Relaxed structures: AgCN

Biaxial strain was applied to AgCN in the (11-20) plane. Positive strain is tensile. The atoms and the rest of the lattice relaxed, so that the only stress is the imposed one.

AgCN (R3m), relaxed in HSE06+D3 (VASP):
{"group": "R3m", "cell": {"a": 6.319, "c": 5.237}, "sites": [["Ag", "3a", 0, 0, 0.9996], ["C", "3a", 0, 0, 0.3859], ["N", "3a", 0, 0, 0.6072]]}

AgCN (R3m), relaxed in rev-vdW-DF2 (Quantum ESPRESSO):
{"group": "R3m", "cell": {"a": 6.054, "c": 5.24}, "sites": [["Ag", "3a", 0, 0, 0], ["C", "3a", 0, 0, 0.3845], ["N", "3a", 0, 0, 0.6081]]}

AgCN (R3m), relaxed in LDA (GPAW) (doubtful: it relaxed to a cell whose proportions differ from the given one's by over 8%):
{"group": "R3m", "cell": {"a": 5.693, "c": 5.116}, "sites": [["Ag", "3a", 0, 0, 0.9996], ["C", "3a", 0, 0, 0.3829], ["N", "3a", 0, 0, 0.6101]]}

AgCN (R3m), -1% biaxial strain in the (11-20) plane, relaxed in HSE06+D3 (VASP):
{"group": "Cm", "cell": {"a": 4.999, "b": 6.397, "c": 4.003, "beta": 110.67}, "sites": [["Ag", "2a", 0.4993, 0.5, 0.9995], ["C", "2a", 0.3849, 0, 0.3854], ["N", "2a", 0.1084, 0.5, 0.6078]]}

AgCN (R3m), -1% biaxial strain in the (11-20) plane, relaxed in LDA (GPAW) (doubtful: it relaxed to a cell whose proportions differ from the given one's by over 8%):
{"group": "Cm", "cell": {"a": 4.689, "b": 5.778, "c": 3.666, "beta": 106.52}, "sites": [["Ag", "2a", 0.4994, 0.5, 0.9992], ["C", "2a", 0.3817, 0, 0.383], ["N", "2a", 0.1115, 0.5, 0.6103]]}

AgCN (R3m), -0.5% biaxial strain in the (11-20) plane, relaxed in HSE06+D3 (VASP):
{"group": "Cm", "cell": {"a": 5.024, "b": 6.363, "c": 4.023, "beta": 110.67}, "sites": [["Ag", "2a", 0.4994, 0.5, 0.9995], ["C", "2a", 0.3854, 0, 0.3856], ["N", "2a", 0.1078, 0.5, 0.6075]]}

AgCN (R3m), -0.5% biaxial strain in the (11-20) plane, relaxed in rev-vdW-DF2 (Quantum ESPRESSO):
{"group": "Cm", "cell": {"a": 4.917, "b": 6.091, "c": 3.888, "beta": 108.46}, "sites": [["Ag", "2a", 0.4999, 0.5, 0], ["C", "2a", 0.384, 0, 0.3843], ["N", "2a", 0.1087, 0.5, 0.6083]]}

AgCN (R3m), -0.5% biaxial strain in the (11-20) plane, relaxed in r2SCAN+D3(BJ) (VASP) (doubtful: it relaxed to a cell whose proportions differ from the given one's by over 8%):
{"group": "Cm", "cell": {"a": 4.808, "b": 5.823, "c": 3.75, "beta": 106.13}, "sites": [["Ag", "2a", 0.0002, 0, 0.0003], ["C", "2a", 0.3843, 0, 0.3848], ["N", "2a", 0.1081, 0.5, 0.6075]]}

AgCN (R3m), -0.5% biaxial strain in the (11-20) plane, relaxed in LDA (GPAW) (doubtful: it relaxed to a cell whose proportions differ from the given one's by over 8%):
{"group": "Cm", "cell": {"a": 4.713, "b": 5.736, "c": 3.684, "beta": 106.52}, "sites": [["Ag", "2a", 0.4995, 0.5, 0.9994], ["C", "2a", 0.3823, 0, 0.383], ["N", "2a", 0.1108, 0.5, 0.6102]]}

AgCN (R3m), +0.5% biaxial strain in the (11-20) plane, relaxed in HSE06+D3 (VASP):
{"group": "Cm", "cell": {"a": 5.074, "b": 6.284, "c": 4.064, "beta": 110.67}, "sites": [["Ag", "2a", 0.4997, 0.5, 0.9996], ["C", "2a", 0.3863, 0, 0.3862], ["N", "2a", 0.1066, 0.5, 0.6068]]}

AgCN (R3m), +0.5% biaxial strain in the (11-20) plane, relaxed in rev-vdW-DF2 (Quantum ESPRESSO):
{"group": "Cm", "cell": {"a": 4.967, "b": 6.015, "c": 3.927, "beta": 108.46}, "sites": [["Ag", "2a", 0.0002, 0, 0.0001], ["C", "2a", 0.385, 0, 0.3847], ["N", "2a", 0.1074, 0.5, 0.6078]]}

AgCN (R3m), +0.5% biaxial strain in the (11-20) plane, relaxed in r2SCAN+D3(BJ) (VASP) (doubtful: it relaxed to a cell whose proportions differ from the given one's by over 8%):
{"group": "Cm", "cell": {"a": 4.856, "b": 5.748, "c": 3.788, "beta": 106.13}, "sites": [["Ag", "2a", 0.0006, 0, 0.0004], ["C", "2a", 0.3854, 0, 0.385], ["N", "2a", 0.1066, 0.5, 0.6072]]}

AgCN (R3m), +0.5% biaxial strain in the (11-20) plane, relaxed in LDA (GPAW) (doubtful: it relaxed to a cell whose proportions differ from the given one's by over 8%):
{"group": "Cm", "cell": {"a": 4.76, "b": 5.65, "c": 3.721, "beta": 106.52}, "sites": [["Ag", "2a", 0.4996, 0.5, 0.9998], ["C", "2a", 0.3835, 0, 0.3829], ["N", "2a", 0.1094, 0.5, 0.61]]}

AgCN (R3m), +1% biaxial strain in the (11-20) plane, relaxed in HSE06+D3 (VASP):
{"group": "Cm", "cell": {"a": 5.1, "b": 6.282, "c": 4.084, "beta": 110.67}, "sites": [["Ag", "2a", 0.4998, 0.5, 0.9997], ["C", "2a", 0.3868, 0, 0.3865], ["N", "2a", 0.106, 0.5, 0.6064]]}

AgCN (R3m), +1% biaxial strain in the (11-20) plane, relaxed in rev-vdW-DF2 (Quantum ESPRESSO):
{"group": "Cm", "cell": {"a": 4.991, "b": 5.975, "c": 3.946, "beta": 108.46}, "sites": [["Ag", "2a", 0.0003, 0, 0.0002], ["C", "2a", 0.3855, 0, 0.3849], ["N", "2a", 0.1068, 0.5, 0.6075]]}

AgCN (R3m), +1% biaxial strain in the (11-20) plane, relaxed in r2SCAN+D3(BJ) (VASP) (doubtful: it relaxed to a cell whose proportions differ from the given one's by over 8%):
{"group": "Cm", "cell": {"a": 4.88, "b": 5.707, "c": 3.807, "beta": 106.13}, "sites": [["Ag", "2a", 0.0008, 0, 0.0005], ["C", "2a", 0.3859, 0, 0.385], ["N", "2a", 0.1059, 0.5, 0.6071]]}

AgCN (R3m), +1% biaxial strain in the (11-20) plane, relaxed in LDA (GPAW) (doubtful: it relaxed to a cell whose proportions differ from the given one's by over 8%):
{"group": "Cm", "cell": {"a": 4.784, "b": 5.605, "c": 3.74, "beta": 106.52}, "sites": [["Ag", "2a", 0.4998, 0.5, 0.9999], ["C", "2a", 0.3841, 0, 0.3829], ["N", "2a", 0.1088, 0.5, 0.6097]]}

AgCN (R3m), +1% biaxial strain in the (11-20) plane, other dimensions held, relaxed in HSE06+D3 (VASP):
{"group": "Cm", "cell": {"a": 5.1, "b": 6.317, "c": 4.084, "beta": 110.67}, "sites": [["Ag", "2a", 0.4999, 0.5, 0.9998], ["C", "2a", 0.3867, 0, 0.3866], ["N", "2a", 0.106, 0.5, 0.6062]]}

AgCN (R3m), +1% biaxial strain in the (11-20) plane, other dimensions held, relaxed in rev-vdW-DF2 (Quantum ESPRESSO):
{"group": "Cm", "cell": {"a": 4.991, "b": 6.054, "c": 3.946, "beta": 108.46}, "sites": [["Ag", "2a", 0.0003, 0, 0.0003], ["C", "2a", 0.3854, 0, 0.3851], ["N", "2a", 0.1069, 0.5, 0.6072]]}

AgCN (R3m), +1% biaxial strain in the (11-20) plane, other dimensions held, relaxed in r2SCAN+D3(BJ) (VASP) (doubtful: it relaxed to a cell whose proportions differ from the given one's by over 8%):
{"group": "Cm", "cell": {"a": 4.88, "b": 5.785, "c": 3.807, "beta": 106.13}, "sites": [["Ag", "2a", 0.0007, 0, 0.0006], ["C", "2a", 0.3858, 0, 0.3854], ["N", "2a", 0.1061, 0.5, 0.6066]]}

AgCN (R3m), +1% biaxial strain in the (11-20) plane, other dimensions held, relaxed in LDA (GPAW) (doubtful: it relaxed to a cell whose proportions differ from the given one's by over 8%):
{"group": "Cm", "cell": {"a": 4.784, "b": 5.693, "c": 3.74, "beta": 106.52}, "sites": [["Ag", "2a", 0.4998, 0.5, 0.9998], ["C", "2a", 0.3839, 0, 0.3834], ["N", "2a", 0.109, 0.5, 0.6094]]}
